Relaxed structures: Sr2SeTe

The crystal structure of Sr2SeTe was changed from P4/mmm to R-3m or R3m. The composition was held, and the atoms and the lattice relaxed within each structure's symmetry.

Sr2SeTe (P4/mmm), relaxed in LDA (GPAW):
{"group": "P4/mmm", "cell": {"a": 4.486, "c": 6.346}, "sites": [["Se", "1c", 0.5, 0.5, 0], ["Sr", "1a", 0, 0, 0], ["Sr", "1d", 0.5, 0.5, 0.5], ["Te", "1b", 0, 0, 0.5]]}

Sr2SeTe (R3m), relaxed in LDA (GPAW):
{"group": "R3m", "cell": {"a": 4.388, "c": 22.979}, "sites": [["Se", "3a", 0, 0, 0.4095], ["Sr", "3a", 0, 0, 0.0002], ["Sr", "3a", 0, 0, 0.8217], ["Te", "3a", 0, 0, 0.5787]]}
